Relaxed structures: GdCo2Si2

One point defect at a time was put into GdCo2Si2: Si vacancy; Gd vacancy; N interstitial. The perfect cell has 40 atoms. Its lattice was held, and the atoms relaxed.

GdCo2Si2 (I4/mmm), spin-polarized, relaxed in PBEsol:
{"group": "I4/mmm", "cell": {"a": 3.839, "c": 9.74}, "sites": [["Co", "4d", 0, 0.5, 0.25], ["Gd", "2a", 0, 0, 0], ["Si", "4e", 0, 0, 0.3708]]}

A neutral Si vacancy in GdCo2Si2 (I4/mmm), 40-atom cell, spin-polarized, relaxed in PBEsol:
{"group": "I4mm", "cell": {"a": 7.678, "c": 19.48}, "sites": [["Co", "8d", 0, 0.243, 0.3749], ["Co", "8d", 0, 0.2466, 0.8748], ["Co", "8d", 0, 0.251, 0.6256], ["Co", "8d", 0, 0.2525, 0.1244], ["Gd", "2a", 0, 0, 0.5], ["Gd", "2a", 0, 0, 0.9999], ["Gd", "4b", 0, 0.5, 0.497], ["Gd", "8c", 0.245, 0.245, 0.2524], ["Si", "2a", 0, 0, 0.1819], ["Si", "2a", 0, 0, 0.6857], ["Si", "2a", 0, 0, 0.8129], ["Si", "4b", 0, 0.5, 0.1869], ["Si", "4b", 0, 0.5, 0.3181], ["Si", "8c", 0.2494, 0.2494, 0.5644], ["Si", "8c", 0.2496, 0.2496, 0.4338]]}

A neutral Gd vacancy in GdCo2Si2 (I4/mmm), 40-atom cell, spin-polarized, relaxed in PBEsol:
{"group": "I4/mmm", "cell": {"a": 7.678, "c": 19.48}, "sites": [["Co", "16n", 0, 0.2492, 0.126], ["Co", "16n", 0, 0.2499, 0.3761], ["Gd", "2b", 0, 0, 0.5], ["Gd", "4c", 0, 0.5, 0], ["Gd", "8f", 0.25, 0.25, 0.25], ["Si", "4e", 0, 0, 0.1862], ["Si", "4e", 0, 0, 0.3159], ["Si", "8g", 0, 0.5, 0.1845], ["Si", "16m", 0.2457, 0.2457, 0.0641]]}

A neutral N interstitial in GdCo2Si2 (I4/mmm), 40-atom cell, spin-polarized, relaxed in PBEsol:
{"group": "I4/mmm", "cell": {"a": 7.678, "c": 19.48}, "sites": [["Co", "16n", 0, 0.2499, 0.3751], ["Co", "16n", 0, 0.2613, 0.13], ["Gd", "4d", 0, 0.5, 0.25], ["Gd", "4e", 0, 0, 0.2491], ["Gd", "8h", 0.239, 0.239, 0], ["N", "2a", 0, 0, 0], ["Si", "4e", 0, 0, 0.0861], ["Si", "4e", 0, 0, 0.4365], ["Si", "8g", 0, 0.5, 0.0633], ["Si", "16m", 0.247, 0.247, 0.3132]]}
